Relaxed structures: Au

Superlattices of Au and Ag were built with (001) interfaces. Each has n planes of Au and then n of Ag, and n was varied. Each stands free: its atoms and lattice relaxed, so the two kinds of layer share one in-plane lattice. The two pure crystals are given unstrained, in the same structure.

Au (Fm-3m), relaxed in RPBE+D3 (GPAW):
{"group": "Fm-3m", "cell": {"a": 4.191}, "sites": [["Au", "4a", 0, 0, 0]]}

AgAu (P4/mmm), 1 + 1 superlattice, relaxed in PBEsol (VASP):
{"group": "P4/mmm", "cell": {"a": 2.853, "c": 4.119}, "sites": [["Ag", "1a", 0, 0, 0], ["Au", "1d", 0.5, 0.5, 0.5]]}

AgAu (P4/mmm), 1 + 1 superlattice, relaxed in RPBE+D3 (GPAW):
{"group": "P4/mmm", "cell": {"a": 2.919, "c": 4.259}, "sites": [["Ag", "1a", 0, 0, 0], ["Au", "1d", 0.5, 0.5, 0.5]]}

AgAu (P4/mmm), 1 + 1 superlattice, relaxed in r2SCAN+rVV10 (VASP):
{"group": "P4/mmm", "cell": {"a": 2.872, "c": 4.16}, "sites": [["Ag", "1a", 0, 0, 0], ["Au", "1d", 0.5, 0.5, 0.5]]}

AgAu (P4/nmm), 2 + 2 superlattice, relaxed in PBEsol (VASP):
{"group": "P4/nmm", "origin": 2, "cell": {"a": 2.856, "c": 8.231}, "sites": [["Ag", "2c", 0.25, 0.25, 0.3761], ["Au", "2c", 0.25, 0.25, 0.8727]]}

AgAu (P4/mmm), 3 + 3 superlattice, relaxed in PBEsol (VASP):
{"group": "P4/mmm", "cell": {"a": 2.867, "c": 12.253}, "sites": [["Ag", "1d", 0.5, 0.5, 0.5], ["Ag", "2g", 0, 0, 0.3348], ["Au", "1a", 0, 0, 0], ["Au", "2h", 0.5, 0.5, 0.1688]]}

Ag (Fm-3m), relaxed in PW91 (SIESTA):
{"group": "Fm-3m", "cell": {"a": 4.154}, "sites": [["Ag", "4a", 0, 0, 0]]}
